Relaxed structures: SiGe

A uniaxial stress strained SiGe along [11-20]. Positive strain is tensile. The atoms and the rest of the lattice relaxed, so that the only stress is the imposed one.

SiGe (P63mc), -1.5% uniaxial strain along [11-20], relaxed in PBE (VASP):
{"group": "Cmc2_1", "cell": {"a": 3.882, "b": 6.851, "c": 6.515}, "sites": [["Ge", "4a", 0, 0.3345, 0.4992], ["Si", "4a", 0, 0.3339, 0.1258]]}

SiGe (P63mc), -3% uniaxial strain along [11-20], relaxed in PBE (VASP):
{"group": "Cmc2_1", "cell": {"a": 3.823, "b": 6.874, "c": 6.526}, "sites": [["Ge", "4a", 0, 0.3356, 0.4987], ["Si", "4a", 0, 0.3347, 0.1263]]}

SiGe (P63mc), -4.5% uniaxial strain along [11-20], relaxed in PBE (VASP):
{"group": "Cmc2_1", "cell": {"a": 3.764, "b": 6.902, "c": 6.534}, "sites": [["Ge", "4a", 0, 0.3367, 0.4982], ["Si", "4a", 0, 0.3356, 0.1268]]}

SiGe (P63mc), -4.5% uniaxial strain along [11-20], other dimensions held, relaxed in PBE (VASP):
{"group": "Cmc2_1", "cell": {"a": 3.764, "b": 6.827, "c": 6.505}, "sites": [["Ge", "4a", 0, 0.3362, 0.4981], ["Si", "4a", 0, 0.335, 0.1269]]}
